Relaxed structures: TiRu

A uniaxial stress strained TiRu along [110]. Positive strain is tensile. The atoms and the rest of the lattice relaxed, so that the only stress is the imposed one.

TiRu (Pm-3m), -2.4% uniaxial strain along [110], relaxed in PBE (VASP):
{"group": "Cmmm", "cell": {"a": 4.251, "b": 4.404, "c": 3.093}, "sites": [["Ru", "2c", 0, 0.5, 0.5], ["Ti", "2a", 0, 0, 0]]}

TiRu (Pm-3m), -2.4% uniaxial strain along [110], relaxed in PW91 (GPAW):
{"group": "Cmmm", "cell": {"a": 4.252, "b": 4.406, "c": 3.093}, "sites": [["Ru", "2c", 0, 0.5, 0.5], ["Ti", "2a", 0, 0, 0]]}

TiRu (Pm-3m), -2.4% uniaxial strain along [110], relaxed in r2SCAN (VASP):
{"group": "Cmmm", "cell": {"a": 4.237, "b": 4.392, "c": 3.082}, "sites": [["Ru", "2c", 0, 0.5, 0.5], ["Ti", "2a", 0, 0, 0]]}

TiRu (Pm-3m), -1.2% uniaxial strain along [110], relaxed in PBE (VASP):
{"group": "Cmmm", "cell": {"a": 4.303, "b": 4.38, "c": 3.086}, "sites": [["Ru", "2c", 0, 0.5, 0.5], ["Ti", "2a", 0, 0, 0]]}

TiRu (Pm-3m), -1.2% uniaxial strain along [110], relaxed in PW91 (GPAW):
{"group": "Cmmm", "cell": {"a": 4.304, "b": 4.381, "c": 3.086}, "sites": [["Ru", "2c", 0, 0.5, 0.5], ["Ti", "2a", 0, 0, 0]]}

TiRu (Pm-3m), -1.2% uniaxial strain along [110], relaxed in r2SCAN (VASP):
{"group": "Cmmm", "cell": {"a": 4.289, "b": 4.367, "c": 3.075}, "sites": [["Ru", "2c", 0, 0.5, 0.5], ["Ti", "2a", 0, 0, 0]]}

TiRu (Pm-3m), +1.2% uniaxial strain along [110], relaxed in PBE (VASP):
{"group": "Cmmm", "cell": {"a": 4.332, "b": 4.408, "c": 3.075}, "sites": [["Ru", "2c", 0, 0.5, 0.5], ["Ti", "2a", 0, 0, 0]]}

TiRu (Pm-3m), +1.2% uniaxial strain along [110], relaxed in PW91 (GPAW):
{"group": "Cmmm", "cell": {"a": 4.332, "b": 4.408, "c": 3.075}, "sites": [["Ru", "2c", 0, 0.5, 0.5], ["Ti", "2a", 0, 0, 0]]}

TiRu (Pm-3m), +1.2% uniaxial strain along [110], relaxed in r2SCAN (VASP):
{"group": "Cmmm", "cell": {"a": 4.317, "b": 4.394, "c": 3.065}, "sites": [["Ru", "2c", 0, 0.5, 0.5], ["Ti", "2a", 0, 0, 0]]}

TiRu (Pm-3m), +2.4% uniaxial strain along [110], relaxed in PBE (VASP):
{"group": "Cmmm", "cell": {"a": 4.308, "b": 4.46, "c": 3.07}, "sites": [["Ru", "2c", 0, 0.5, 0.5], ["Ti", "2a", 0, 0, 0]]}

TiRu (Pm-3m), +2.4% uniaxial strain along [110], relaxed in PW91 (GPAW):
{"group": "Cmmm", "cell": {"a": 4.308, "b": 4.461, "c": 3.071}, "sites": [["Ru", "2c", 0, 0.5, 0.5], ["Ti", "2a", 0, 0, 0]]}

TiRu (Pm-3m), +2.4% uniaxial strain along [110], relaxed in r2SCAN (VASP):
{"group": "Cmmm", "cell": {"a": 4.293, "b": 4.446, "c": 3.062}, "sites": [["Ru", "2c", 0, 0.5, 0.5], ["Ti", "2a", 0, 0, 0]]}

TiRu (Pm-3m), +2.4% uniaxial strain along [110], other dimensions held, relaxed in PBE (VASP):
{"group": "Cmmm", "cell": {"a": 4.355, "b": 4.46, "c": 3.08}, "sites": [["Ru", "2c", 0, 0.5, 0.5], ["Ti", "2a", 0, 0, 0]]}

TiRu (Pm-3m), +2.4% uniaxial strain along [110], other dimensions held, relaxed in PW91 (GPAW):
{"group": "Cmmm", "cell": {"a": 4.356, "b": 4.461, "c": 3.08}, "sites": [["Ru", "2c", 0, 0.5, 0.5], ["Ti", "2a", 0, 0, 0]]}

TiRu (Pm-3m), +2.4% uniaxial strain along [110], other dimensions held, relaxed in r2SCAN (VASP):
{"group": "Cmmm", "cell": {"a": 4.341, "b": 4.446, "c": 3.07}, "sites": [["Ru", "2c", 0, 0.5, 0.5], ["Ti", "2a", 0, 0, 0]]}
